Tetragonal AlYPd2 from first principles

This crystal was built from MgYPd2 (P4/mmm) by replacing Mg by Al.

The geometry is from r2SCAN (our DFT code, 500 eV cutoff) under symmetry constraints. Values from the hybrid HSE06 (our DFT code) follow a separate relaxation.

Computing times, on virtual CPUs of a shared AMD EPYC server
Method | k-points | One run
r2SCAN (our DFT code) | 12×12×6 | 34 s on 1 CPU
TM (VASP) | 12×12×6 | not given
r2SCAN+rVV10 (our DFT code) | 12×12×6 | 17 s on 1 CPU
HSE06 (our DFT code) | 10×10×5 | 40 s on 4 CPUs
HSEsol (our DFT code) | 10×10×5 | 22 s on 4 CPUs
One run is the wall time to compute the 4-atom cell from scratch, at fixed geometry with those k-points, plus any analysis of its bands, orbitals and charges, which differs between methods.

The plasma energy is the unscreened one, from the bands' slopes on the Fermi surface, which was sampled on a fine grid of its own, and not on the k-mesh. It is not the plasmon's energy, which is shifted by transitions between bands. Among metals that have been measured, Drude fits to optical data mostly come within 10% of such values for simple and noble metals. They are up to about 40% lower for transition metals and their compounds, and lower still for strongly correlated ones. The mean over directions is a root mean square. The product ρλ of resistivity and mean free path follows from the Fermi surface alone, which was sampled on a fine grid of its own, and not on the k-mesh. It assumes one mean free path λ for all electrons, and gives neither ρ nor λ by itself. The smaller it is, the less resistivity a thin film's or wire's surfaces add. As a guide to real films it is rough: among metals that have been measured, fits to resistivity against thickness match it for some, and are larger for most, at times tenfold. The mean over directions is a harmonic one. HSE06 tends to make a metal's bands too wide and its moments too large, so a GGA is often nearer to measurement.

The crystal is tetragonal (P4/mmm). Its primitive cell in extended XYZ format, in Å:
4
Lattice="3.1554 0 0 0 3.1554 0 0 0 7.0303" pbc="T T T"
Al 0 0 3.515
Y 0 0 0
Pd 1.578 1.578 2.077
Pd 1.578 1.578 4.953

At 0 K, HSE06 finds no imaginary vibration at the zone centre.

Method | Formation energy (eV/atom) | Volume per atom (Å³) | Drude plasma energy (mean over directions), in eV | Resistivity times mean free path, ρλ (mean over directions), in 10⁻¹⁶ Ω m²
r2SCAN | −0.831 | 17.50 | 5.87 | 10.4
HSE06 | −0.960 | 17.76 | n/a | n/a

It has no band gap in r2SCAN. It has none in HSE06 or HSEsol either.